Relaxed structures: ThS2

Films of ThS2 with (001) faces were cut to different thicknesses. Each has the bulk's composition, and bare surfaces. The in-plane lattice was held at the bulk's, and all atoms relaxed.

ThS2 (Pnma), relaxed in PBEsol:
{"group": "Pnma", "cell": {"a": 7.192, "b": 4.224, "c": 8.554}, "sites": [["S", "4c", 0.0299, 0.25, 0.3334], ["S", "4c", 0.1396, 0.25, 0.9311], ["Th", "4c", 0.2492, 0.75, 0.1206]]}

The (001) surface of ThS2 (Pnma), 4.3 Å film, relaxed in PBEsol:
6
Lattice="7.1915 0 0 0 4.2244 0 0 0 15.8498" pbc="T T F"
S 6.58 1.056 6.58
S 2.984 3.168 6.58
Th 1.798 1.056 7.925
Th 5.394 3.168 7.925
S 4.208 1.056 9.27
S 0.612 3.168 9.27

The (001) surface of ThS2 (Pnma), 8.6 Å film, relaxed in PBEsol:
12
Lattice="7.1915 0 0 0 4.2244 0 0 0 20.1266" pbc="T T F"
S 6.58 1.056 5.784
S 2.984 3.168 5.783
Th 1.798 1.056 7.128
Th 5.394 3.168 7.129
S 4.207 1.056 8.471
S 0.612 3.168 8.471
S 0.611 1.056 11.656
S 4.207 3.168 11.656
Th 5.394 1.056 12.998
Th 1.798 3.168 12.998
S 2.984 1.056 14.343
S 6.58 3.168 14.343

The (001) surface of ThS2 (Pnma), 12.8 Å film, relaxed in PBEsol:
18
Lattice="7.1915 0 0 0 4.2244 0 0 0 24.4035" pbc="T T F"
S 7.015 1.056 6.441
S 2.621 3.168 7.083
Th 5.437 3.168 7.188
S 4.522 1.056 8.646
Th 1.776 1.056 8.73
S 7.02 3.168 9.393
S 3.413 3.168 10.773
Th 5.374 1.056 11.282
S 1.012 1.056 11.495
S 6.179 3.168 12.909
Th 1.818 3.168 13.122
S 3.778 1.056 13.63
S 0.171 1.056 15.01
Th 5.416 3.168 15.673
S 2.67 3.168 15.758
Th 1.754 1.056 17.216
S 4.57 1.056 17.321
S 0.176 3.168 17.962
